Computed properties of Fe4P2O11 (P-1)

Fe4P2O11 was derived from Fe4As2O11 (P-1) by replacing As by P.

We optimised the atoms and lattice with plane-wave r2SCAN in VASP, keeping the symmetry. We then ran the hybrid HSE06 (VASP) on the result. For comparison we relaxed it with PBEsol (VASP).

Computing times, on virtual CPUs of a shared Intel Xeon server
Method | k-points | One run
r2SCAN (VASP) | 7×6×6 | not given
PBEsol (VASP) | 7×6×6 | not given
TM (VASP) | 7×6×6 | not given
HSE06 (VASP) | 4×3×3 | not given
PBEsol+DMFT (w2dynamics) | 8×6×6 | 12 min on 16 CPUs
One run is the wall time to compute the 17-atom cell from scratch, at fixed geometry with those k-points, plus any analysis of its bands, orbitals and charges, which differs between methods. DMFT's k-points and times are for primitive cells, which can have fewer atoms, and one run covers its bands and all the iterations of its loop.

The formation energy's elemental references include orthorhombic P. Bulk Fe4P2O11 was computed with parallel spins. At its relaxed geometry under PBEsol, the lower of two antiparallel starts ends about 180 meV per magnetic atom lower, so the moment, gap and stability given are not the ground state's.

The crystal is triclinic (P-1). Its primitive cell in extended XYZ format, in Å:
17
Lattice="5.0216 -0.0347 0.0108 -0.9785 6.309 -0.0233 -1.8075 -2.3973 5.7307" pbc="T T T"
O 0 0 0
O -1.026 4.042 2.216
O 3.262 -0.165 3.502
O -0.844 2.449 4.184
O 3.08 1.428 1.535
O 0.775 2.856 0.243
O 1.461 1.021 5.475
O 1.025 0.581 2.62
O 1.211 3.296 3.098
O 0.779 -1.416 4.454
O 1.457 5.293 1.265
Fe -0.225 4.68 0.173
Fe 2.461 -0.803 5.545
Fe -0.003 0.55 4.227
Fe 2.239 3.327 1.492
P -0.213 3.676 3.476
P 2.448 0.201 2.242

Property | Method and value
Band gap (eV) | r2SCAN gives 0.32, HSE06 gives 2.32, PBEsol gives 0.00
Formation energy (eV/atom) | r2SCAN gives −1.959, PBEsol gives −1.645
Spin moment per atom (μB) | r2SCAN gives 1.18, HSE06 gives 1.18, PBEsol gives 1.05
Volume per atom (Å³) | r2SCAN gives 10.66, PBEsol gives 10.46

In r2SCAN the valence edge is mainly O p and Fe d; the conduction edge is mainly Fe d. Dynamical mean-field theory (PBEsol+DMFT in w2dynamics; U = 7.2 eV and J = 0.82 eV on Fe d; a static U of 8 eV on O p and 2 eV on P p) describes the paramagnet at 600 K. Such results depend on U and J, and a gap is typically 0.6 eV off. The paramagnet is an insulator, whose states are 45% Fe d just below the gap and 95% just above. It has a gap of about 3.9 eV and unscreened d moments of up to 4.7 μB.

At 0 K, the machine-learned potential SevenNet-l3i5 finds no imaginary vibration in a supercell of 34 atoms.